ScTa2NbRe2 (Cm)

This crystal was derived from ScNb3Re2 (Imm2; itself made from ZrMo2 by substitution) by replacing 66.7% of the Nb by Ta in an ordered pattern.

We optimised the atoms and lattice with plane-wave PBE, keeping the symmetry. For comparison we relaxed it with the machine-learned potential PET-OMAD-S and r2SCAN.

Computing times, on virtual CPUs of a shared Intel Xeon (Granite Rapids) server
Method | k-points | One run
PBE | 9×9×9 | 5.1 min on 1 CPU
r2SCAN | 9×9×9 | 2.7 min on 2 CPUs
PET-OMAD-S | n/a | under 1 s on 1 CPU
One run is the wall time to compute the 6-atom cell from scratch, at fixed geometry with those k-points, plus any analysis of its bands, orbitals and charges, which differs between methods.

The density of states is a broadened average over interpolated bands, and can be 20% or more from the value at the Fermi level itself.

Method | Formation energy (eV/atom) | Volume per atom (Å³) | Bulk modulus (GPa) | Density of states within 0.4 eV of E_F (states/eV per atom)
PBE | −0.168 | 18.17 | n/a | 0.51
PET-OMAD-S | −0.105 | 17.64 | 198 | n/a
r2SCAN | −0.206 | 17.96 | n/a | 0.44

It has no band gap in PBE.

At 0 K, PET-OMAD-S finds no imaginary vibration in a supercell of 48 atoms. Its PBE energy of mixing from ScNb3Re2 and ScTa3Re2 in the Cm structure is +7 meV/atom.

The crystal is monoclinic (Cm). Its primitive cell in JSON:
{"lattice_angstrom": [[-2.7364, 2.6474, -3.7494], [2.7483, -2.6474, -3.7582], [-2.7483, -2.6474, 3.7582]], "species": ["Sc", "Ta", "Ta", "Nb", "Re", "Re"], "fractional": [[0.2479, 0.7476, 0.5004], [0.5048, 0.505, 0.9998], [0.8746, 0.1246, 0.7499], [0.3746, 0.1246, 0.25], [0.8741, 0.6246, 0.7505], [0.8741, 0.1236, 0.2494]]}